Relaxed structures: CeCo2Si2

In CeCo2Si2, one Ce atom in 5 was replaced by Y, Ba or La. All runs used one cell of 25 atoms, in which the atoms and the lattice relaxed.

Y substituting for Ce in CeCo2Si2 (I4/mmm), 1 in 5, relaxed in PBEsol:
{"group": "I4/m", "cell": {"a": 8.663, "c": 9.706}, "sites": [["Ce", "8h", 0.0988, 0.6996, 0.5], ["Co", "4d", 0, 0.5, 0.25], ["Co", "16i", 0.0996, 0.1996, 0.2496], ["Si", "4e", 0, 0, 0.3703], ["Si", "16i", 0.1005, 0.7002, 0.1298], ["Y", "2a", 0, 0, 0]]}

Ba substituting for Ce in CeCo2Si2 (I4/mmm), 1 in 5, relaxed in PBEsol:
{"group": "I4/m", "cell": {"a": 8.723, "c": 9.915}, "sites": [["Ba", "2a", 0, 0, 0], ["Ce", "8h", 0.0995, 0.6989, 0.5], ["Co", "4d", 0, 0.5, 0.25], ["Co", "16i", 0.0999, 0.2006, 0.2525], ["Si", "4e", 0, 0, 0.3715], ["Si", "16i", 0.1008, 0.6976, 0.1351]]}

La substituting for Ce in CeCo2Si2 (I4/mmm), 1 in 5, relaxed in PBEsol:
{"group": "I4/m", "cell": {"a": 8.707, "c": 9.786}, "sites": [["Ce", "8h", 0.0996, 0.7, 0.5], ["Co", "4d", 0, 0.5, 0.25], ["Co", "16i", 0.1001, 0.2004, 0.251], ["La", "2a", 0, 0, 0], ["Si", "4e", 0, 0, 0.37], ["Si", "16i", 0.1003, 0.6988, 0.1318]]}
